Relaxed structures from a DFT study of interstitial Zn in InAs (F-43m)

They can include metastable forms and reference structures, such as a clean host or a free molecule. Learned potentials proposed many of the starting structures, and made any amorphous part.

A periodic cell (As27In27Zn, charge +1, net moment 1 μB), relaxed in DD-RSH-CAM:
55
Lattice="9.1235 0 -9.1235 0 9.1235 -9.1235 9.1235 9.1235 0" pbc="T T T"
As 13.716 13.656 -16.759
As 10.67 10.629 -16.75
As 16.745 16.71 -16.742
As 10.66 7.585 -13.699
As 7.612 10.627 -13.691
As 13.716 10.608 -13.715
As 10.652 13.655 -13.705
As 16.76 13.657 -13.716
As 13.699 16.694 -13.697
In 6.194 6.067 -12.171
In 9.144 9.108 -12.192
In 12.181 12.051 -12.176
In 6.093 12.154 -12.182
Zn 12.185 15.211 -12.178
As 10.664 4.548 -10.664
As 13.7 7.585 -10.659
As 16.749 10.632 -10.668
As 13.705 13.66 -10.656
As 10.664 16.692 -10.664
As 7.636 7.609 -10.64
As 4.593 10.637 -10.643
As 10.644 10.607 -10.64
As 7.599 13.655 -10.641
In 6.13 2.985 -9.106
In 9.151 6.063 -9.147
In 6.106 9.118 -9.127
In 12.195 9.107 -9.138
In 18.229 9.127 -9.111
In 9.14 12.152 -9.135
In 6.098 15.206 -9.136
In 3.066 6.066 -9.045
As 7.617 4.571 -7.619
As 4.593 7.607 -7.598
As 10.643 7.606 -7.633
As 7.619 10.639 -7.614
As 13.692 10.629 -7.612
As 10.646 13.655 -7.599
In 12.174 6.063 -6.188
In 6.131 0.002 -6.134
In 3.063 3.03 -6.088
In 9.104 2.986 -6.134
In 0.018 6.08 -6.096
In 6.088 6.062 -6.084
In 3.042 9.11 -6.092
In 9.133 9.115 -6.1
In 6.097 12.153 -6.095
As 4.572 4.547 -4.569
As 7.599 7.607 -4.59
As 10.646 10.637 -4.59
In 3.06 0.058 -3.055
In 0.024 3.033 -3.053
In 3.058 6.074 -3.054
In 9.045 6.064 -3.06
In 6.095 9.11 -3.038
In 3.053 3.033 -0.022

A periodic cell (As27In27Zn), relaxed in DD-RSH-CAM:
55
Lattice="9.1235 0 -9.1235 0 9.1235 -9.1235 9.1235 9.1235 0" pbc="T T T"
As 10.636 10.676 -16.708
As 13.718 13.696 -16.737
As 16.722 16.756 -16.716
In 9.134 6.112 -15.203
In 12.158 9.155 -15.186
As 10.634 7.631 -13.673
As 7.588 10.672 -13.675
As 13.676 10.675 -13.667
Zn 13.662 13.558 -13.698
As 16.745 13.683 -13.719
As 13.669 16.791 -13.678
As 10.614 13.701 -13.631
In 9.115 3.067 -12.162
In 6.065 6.093 -12.152
In 9.072 9.118 -12.178
In 12.147 6.112 -12.146
In 15.194 9.151 -12.148
In 12.035 12.089 -12.023
As 10.634 4.579 -10.631
As 7.583 7.592 -10.643
As 13.673 7.629 -10.631
As 10.551 10.565 -10.558
As 4.546 10.667 -10.631
As 16.715 10.676 -10.631
As 7.584 13.702 -10.637
As 13.631 13.686 -10.588
As 10.632 16.749 -10.622
In 6.043 9.111 -9.15
In 9.117 0.038 -9.109
In 6.064 3.064 -9.101
In 12.165 3.071 -9.105
In 3.017 6.109 -9.079
In 9.104 6.08 -9.119
In 15.212 6.117 -9.13
In 12.179 9.128 -9.078
In 9.112 12.212 -9.105
As 7.669 10.553 -7.672
As 7.594 4.579 -7.587
As 4.55 7.629 -7.583
As 10.614 7.615 -7.608
As 13.676 10.667 -7.582
As 10.64 13.699 -7.576
In 6.197 12.07 -6.194
In 6.077 0.039 -6.071
In 3.039 3.063 -6.057
In 9.119 3.072 -6.053
In 6.08 6.111 -6.072
In 12.133 6.133 -6.096
In 9.148 9.122 -6.036
As 4.552 4.596 -4.546
As 7.589 7.628 -4.542
As 10.641 10.667 -4.542
In 3.026 0.033 -3.021
In 6.063 3.063 -3.031
In 9.092 6.113 -3.011

A periodic cell (As27In27Zn, charge -2), relaxed in DD-RSH-CAM:
55
Lattice="9.1235 0 -9.1235 0 9.1235 -9.1235 9.1235 9.1235 0" pbc="T T T"
In 12.25 12.236 -18.153
In 15.249 15.226 -18.215
As 10.691 10.691 -16.676
As 16.773 16.786 -16.709
As 13.764 13.741 -16.623
In 12.227 9.18 -15.146
In 9.217 12.24 -15.118
Zn 13.407 13.362 -13.974
As 16.856 13.663 -13.775
As 10.688 7.611 -13.678
As 7.635 10.679 -13.677
As 13.643 16.898 -13.725
As 13.755 10.682 -13.625
As 10.743 13.745 -13.601
In 14.901 14.918 -12.463
In 8.993 8.977 -12.193
In 12.201 6.112 -12.122
In 15.259 9.149 -12.109
In 6.113 12.178 -12.131
In 9.144 15.223 -12.12
In 12.061 12.018 -11.943
As 7.382 7.363 -10.868
As 10.69 4.564 -10.605
As 13.724 7.63 -10.6
As 10.481 10.474 -10.605
As 4.569 10.676 -10.609
As 16.766 10.725 -10.607
As 7.612 13.717 -10.627
As 10.657 16.785 -10.602
As 13.595 13.66 -10.511
In 6.058 8.977 -9.255
In 9.011 6.074 -9.237
In 9.158 0.074 -9.09
In 6.076 3.082 -9.076
In 3.009 6.11 -9.058
In 12.165 9.138 -9.117
In 9.106 12.155 -9.15
As 7.654 10.472 -7.773
As 10.517 7.64 -7.729
As 7.641 4.564 -7.558
As 4.571 7.611 -7.561
As 13.681 10.66 -7.598
As 10.641 13.656 -7.612
In 12.08 6.307 -6.162
In 6.316 12.015 -6.195
In 6.114 0.068 -6.09
In 3.055 3.066 -6.072
In 0.071 6.106 -6.115
In 9.13 9.137 -6.08
In 6.124 6.111 -6.045
As 10.651 10.663 -4.568
As 4.584 4.574 -4.538
As 7.644 7.631 -4.522
In 0.047 3.084 -3.051
In 3.031 0.07 -3.011

A periodic cell (As27In27Zn, charge -1, net moment 1 μB), relaxed in DD-RSH-CAM:
55
Lattice="9.1235 0 -9.1235 0 9.1235 -9.1235 9.1235 9.1235 0" pbc="T T T"
In 9.157 9.183 -18.214
In 12.231 12.229 -18.171
In 15.254 15.236 -18.223
As 10.685 10.689 -16.684
As 16.771 16.772 -16.702
As 13.757 13.735 -16.648
In 12.216 9.178 -15.157
In 9.201 12.232 -15.139
Zn 13.415 13.38 -13.965
As 16.853 13.653 -13.76
As 10.684 7.621 -13.677
As 7.634 10.683 -13.679
As 13.651 16.872 -13.717
As 13.742 10.687 -13.634
As 10.723 13.737 -13.612
In 14.927 14.927 -12.431
In 8.999 8.994 -12.195
In 12.193 6.109 -12.133
In 15.256 9.15 -12.114
In 6.104 12.18 -12.143
In 9.142 15.233 -12.117
In 12.061 12.04 -11.943
As 7.397 7.393 -10.852
As 10.683 4.572 -10.61
As 13.718 7.626 -10.612
As 10.494 10.485 -10.606
As 4.569 10.681 -10.613
As 16.764 10.708 -10.609
As 7.612 13.711 -10.631
As 10.665 16.772 -10.603
As 13.606 13.649 -10.509
In 9.015 6.078 -9.234
In 6.055 8.995 -9.248
In 6.087 3.066 -9.07
In 3.018 6.105 -9.052
In 12.173 9.135 -9.115
In 9.114 12.161 -9.139
As 7.65 10.484 -7.758
As 10.523 7.639 -7.724
As 7.637 4.572 -7.566
As 4.572 7.62 -7.566
As 13.683 10.651 -7.595
As 10.643 13.658 -7.603
In 12.085 6.302 -6.161
In 6.313 12.038 -6.192
In 6.114 0.062 -6.083
In 3.058 3.059 -6.068
In 0.071 6.103 -6.101
In 6.114 6.107 -6.055
In 9.134 9.134 -6.072
As 10.654 10.655 -4.566
As 4.579 4.578 -4.543
As 7.633 7.626 -4.529
In 3.038 0.064 -3.012
In 0.053 3.069 -3.04
